Relaxed structures: CH4N2O

Hydrostatic pressure was applied to CH4N2O. The atoms and the lattice relaxed at each pressure.

CH4N2O (P-421m), at 1 GPa, relaxed in HSE06+D3 (VASP):
{"group": "P-42_1m", "cell": {"a": 5.396, "c": 4.641}, "sites": [["C", "2c", 0, 0.5, 0.3235], ["H", "4e", 0.1484, 0.3516, 0.9578], ["H", "4e", 0.2342, 0.7342, 0.7187], ["N", "4e", 0.1498, 0.3502, 0.1752], ["O", "2c", 0, 0.5, 0.5963]]}

CH4N2O (P-421m), at 1 GPa, relaxed in rVV10 (our DFT code):
{"group": "P-42_1m", "cell": {"a": 5.4, "c": 4.651}, "sites": [["C", "2c", 0, 0.5, 0.3188], ["H", "4e", 0.1508, 0.3492, 0.9505], ["H", "4e", 0.2318, 0.7318, 0.7217], ["N", "4e", 0.1515, 0.3485, 0.1699], ["O", "2c", 0, 0.5, 0.5944]]}

CH4N2O (P-421m), at 1 GPa, relaxed in r2SCAN+D3(BJ) (our DFT code):
{"group": "P-42_1m", "cell": {"a": 5.368, "c": 4.635}, "sites": [["C", "2c", 0, 0.5, 0.3185], ["H", "4e", 0.15, 0.35, 0.9517], ["H", "4e", 0.2328, 0.7328, 0.7227], ["N", "4e", 0.151, 0.349, 0.1696], ["O", "2c", 0, 0.5, 0.5914]]}

CH4N2O (P-421m), at 1 GPa, relaxed in LDA (VASP):
{"group": "P-42_1m", "cell": {"a": 5.225, "c": 4.516}, "sites": [["C", "2c", 0, 0.5, 0.315], ["H", "4e", 0.1519, 0.3481, 0.9374], ["H", "4e", 0.2224, 0.7224, 0.7235], ["N", "4e", 0.1549, 0.3451, 0.1653], ["O", "2c", 0, 0.5, 0.5992]]}

CH4N2O (P-421m), at 2 GPa, relaxed in LDA (VASP):
{"group": "P-42_1m", "cell": {"a": 5.162, "c": 4.503}, "sites": [["C", "2c", 0, 0.5, 0.3114], ["H", "4e", 0.1544, 0.3456, 0.9338], ["H", "4e", 0.2194, 0.7194, 0.7246], ["N", "4e", 0.1567, 0.3433, 0.1623], ["O", "2c", 0, 0.5, 0.5967]]}

CH4N2O (P-421m), at 3 GPa, relaxed in HSE06+D3 (VASP):
{"group": "P-42_1m", "cell": {"a": 5.235, "c": 4.604}, "sites": [["C", "2c", 0, 0.5, 0.3166], ["H", "4e", 0.1536, 0.3464, 0.9501], ["H", "4e", 0.2267, 0.7267, 0.7219], ["N", "4e", 0.1543, 0.3457, 0.1691], ["O", "2c", 0, 0.5, 0.5922]]}

CH4N2O (P-421m), at 3 GPa, relaxed in rVV10 (our DFT code):
{"group": "P-42_1m", "cell": {"a": 5.254, "c": 4.615}, "sites": [["C", "2c", 0, 0.5, 0.3116], ["H", "4e", 0.156, 0.344, 0.9426], ["H", "4e", 0.2252, 0.7252, 0.7248], ["N", "4e", 0.1557, 0.3443, 0.1635], ["O", "2c", 0, 0.5, 0.5899]]}

CH4N2O (P-421m), at 3 GPa, relaxed in LDA (VASP):
{"group": "P-42_1m", "cell": {"a": 5.111, "c": 4.491}, "sites": [["C", "2c", 0, 0.5, 0.3084], ["H", "4e", 0.1565, 0.3435, 0.9307], ["H", "4e", 0.217, 0.717, 0.7256], ["N", "4e", 0.1583, 0.3417, 0.1597], ["O", "2c", 0, 0.5, 0.5946]]}
